Computed properties of MnNi2 (C2/m)

MnNi2 was derived from CoNi2 (C2/m) by replacing Co by Mn.

VASP relaxed the cell in PBEsol, with PBE PAW potentials (Mn_pv, Ni), a 500 eV cutoff, Gaussian smearing of 0.1 eV. That geometry also served for r2SCAN (VASP). A copy was also relaxed with the machine-learned potential PET-OMat-S.

Computing times, on virtual CPUs of a shared Intel Xeon server
Method | k-points | One run
PBEsol (VASP) | 13×13×9 | not given
r2SCAN (VASP) | 13×13×9 | not given
PET-OMat-S | n/a | under 1 s on 1 CPU
PBEsol+DMFT (w2dynamics) | 10×10×8 | 14 min on 8 CPUs
One run is the wall time to compute the 6-atom cell from scratch, at fixed geometry with those k-points, plus any analysis of its bands, orbitals and charges, which differs between methods. DMFT's k-points and times are for primitive cells, which can have fewer atoms, and one run covers its bands and all the iterations of its loop.

The formation energy's elemental references include antiferromagnetic fcc Mn. The density of states is a broadened average over interpolated bands, and can be 20% or more from the value at the Fermi level itself. The spins were started parallel, and another order may lie lower.

The crystal is monoclinic (C2/m). Its primitive cell in fractional coordinates:
a, b, c = 4.392, 4.392, 4.986 Å; α, β, γ = 108.19°, 108.19°, 46.93°
Mn 0.1669 0.1669 0.0962
Mn 0.8331 0.8331 0.9038
Ni 0.1644 0.1644 0.589
Ni 0.8356 0.8356 0.411
Ni 0.5011 0.5011 0.2534
Ni 0.4989 0.4989 0.7466

Property | Method and value
Formation energy (eV/atom) | PBEsol gives 0.025, PET-OMat-S gives −0.029
Spin moment per atom (μB) | PBEsol gives 1.36, r2SCAN gives 1.62
Volume per atom (Å³) | PBEsol gives 11.01, PET-OMat-S gives 11.58
Bulk modulus (GPa) | PET-OMat-S gives 138
Density of states at E_F (states/eV per atom) | PBEsol gives 1.28, r2SCAN gives 0.58

It has no band gap in PBEsol, and the states at the Fermi level are mainly Ni d and Mn d. Dynamical mean-field theory (PBEsol+DMFT in w2dynamics; U = 6 eV and J = 0.76 eV on Mn d; U = 8.5 eV and J = 0.93 eV on Ni d) describes the paramagnet at 600 K. Such results depend on U and J. The paramagnet is a bad metal, in which d electrons of Mn scatter too strongly to form quasiparticles, so it has no mass enhancement. It has unscreened d moments of up to 3.2 μB.

At 0 K, PET-OMat-S finds no imaginary vibration in a supercell of 48 atoms. In PBEsol it is unstable against its elements.